Relaxed structures: Ga2CS

One point defect at a time was put into Ga2CS: Ga vacancy (3-fold site); Ga vacancy (4-fold site). The perfect cell has 28 atoms. Its lattice was held, and the atoms relaxed.

Ga2CS (R3m), relaxed in LDA (GPAW):
{"group": "R3m", "cell": {"a": 3.471, "c": 18.142}, "sites": [["C", "3a", 0, 0, 0.6277], ["Ga", "3a", 0, 0, 0.5202], ["Ga", "3a", 0, 0, 0.9805], ["S", "3a", 0, 0, 0.1216]]}

A neutral Ga vacancy (3-fold site) in Ga2CS (R3m), 28-atom cell, spin-polarized, relaxed in LDA (GPAW):
{"group": "R3", "cell": {"a": 9.184, "c": 18.142}, "sites": [["C", "3a", 0, 0, 0.3729], ["C", "9b", 0.054, 0.7866, 0.0415], ["C", "9b", 0.1437, 0.4297, 0.3727], ["Ga", "3a", 0, 0, 0.481], ["Ga", "9b", 0.0475, 0.8134, 0.1463], ["Ga", "9b", 0.048, 0.8132, 0.6829], ["Ga", "9b", 0.1389, 0.4308, 0.0176], ["Ga", "9b", 0.1505, 0.4354, 0.4808], ["S", "3a", 0, 0, 0.8827], ["S", "9b", 0.048, 0.8096, 0.5453], ["S", "9b", 0.1418, 0.427, 0.8776]]}

A neutral Ga vacancy (4-fold site) in Ga2CS (R3m), 28-atom cell, spin-polarized, relaxed in LDA (GPAW):
{"group": "R3", "cell": {"a": 9.184, "c": 18.142}, "sites": [["C", "3a", 0, 0, 0.2115], ["C", "9b", 0.0477, 0.8093, 0.8997], ["C", "9b", 0.1441, 0.4296, 0.2318], ["Ga", "3a", 0, 0, 0.8775], ["Ga", "9b", 0.0485, 0.8093, 0.537], ["Ga", "9b", 0.0512, 0.8011, 0.0087], ["Ga", "9b", 0.1404, 0.4261, 0.8743], ["Ga", "9b", 0.1466, 0.4212, 0.3407], ["S", "3a", 0, 0, 0.7366], ["S", "9b", 0.0451, 0.825, 0.4014], ["S", "9b", 0.1427, 0.4272, 0.7355]]}
